Computed properties of La2Ta3NbIr4 (C222)

La2Ta3NbIr4 was built from LaTa2Ir2 (I4/mmm) by replacing 25% of the Ta by Nb in an ordered pattern.

Method
r2SCAN: meta-GGA DFT (our DFT code), gave the structure
PBEsol: plane-wave DFT (our DFT code), relaxed for itself
MACE-MPA-0: machine-learned potential, relaxed for itself

Computing times, on virtual CPUs of a shared AMD EPYC server
Method | k-points | One run
r2SCAN (our DFT code) | 6×6×5 | 1.7 min on 1 CPU
PBEsol (our DFT code) | 6×6×5 | 74 s on 1 CPU
SCAN (VASP) | 6×6×5 | not given
OFR2 (VASP) | 6×6×5 | not given
MACE-MPA-0 | n/a | under 1 s on 1 CPU
One run is the wall time to compute the 10-atom cell from scratch, at fixed geometry with those k-points, plus any analysis of its bands, orbitals and charges, which differs between methods.

The density of states is a broadened average over interpolated bands, and can be 20% or more from the value at the Fermi level itself.

Structure
Orthorhombic, C222 (No. 21), with a = 6.319 Å, b = 10.657 Å, c = 6.315 Å
La 4k (1/4, 3/4, 0.249)
Nb 2d (0, 0, 1/2)
Ta 2b (0, 1/2, 0), 2c (0, 1/2, 1/2), 2a (0, 0, 0)
Ir 8l (0.250, 0.1218, 0.250)

Properties
Property | r2SCAN | PBEsol | MACE-MPA-0
Formation energy (eV/atom) | −0.669 | −0.529 | −0.608
Volume per atom (Å³) | 21.26 | 20.77 | 21.58
Bulk modulus (GPa) | n/a | 167 | 139
Density of states within 0.4 eV of E_F (states/eV per atom) | 0.59 | 0.63 | n/a
Shear modulus (GPa) | n/a | 57 | 43
Debye temperature from elasticity (K) | n/a | 251 | 219

It has no band gap in r2SCAN.

Stability
At 0 K, r2SCAN finds no imaginary vibration at the zone centre.